Relaxed structures: Pt5NiP

In Pt5NiP, every P atom was replaced by As or Sb. Each began in the structure of Pt5NiP, and the atoms and the lattice relaxed within its symmetry.

Pt5NiP (P4/mmm), spin-polarized, relaxed in SOGGA11 (VASP):
{"group": "P4/mmm", "cell": {"a": 3.881, "c": 6.934}, "sites": [["Ni", "1a", 0, 0, 0], ["P", "1d", 0.5, 0.5, 0.5], ["Pt", "1c", 0.5, 0.5, 0], ["Pt", "4i", 0, 0.5, 0.2863]]}

Pt5NiAs (P4/mmm), spin-polarized, relaxed in SOGGA11 (VASP):
{"group": "P4/mmm", "cell": {"a": 3.884, "c": 7.213}, "sites": [["As", "1d", 0.5, 0.5, 0.5], ["Ni", "1a", 0, 0, 0], ["Pt", "1c", 0.5, 0.5, 0], ["Pt", "4i", 0, 0.5, 0.2715]]}

Pt5NiSb (P4/mmm), spin-polarized, relaxed in SOGGA11 (VASP):
{"group": "P4/mmm", "cell": {"a": 3.864, "c": 7.742}, "sites": [["Ni", "1a", 0, 0, 0], ["Pt", "1c", 0.5, 0.5, 0], ["Pt", "4i", 0, 0.5, 0.2531], ["Sb", "1d", 0.5, 0.5, 0.5]]}
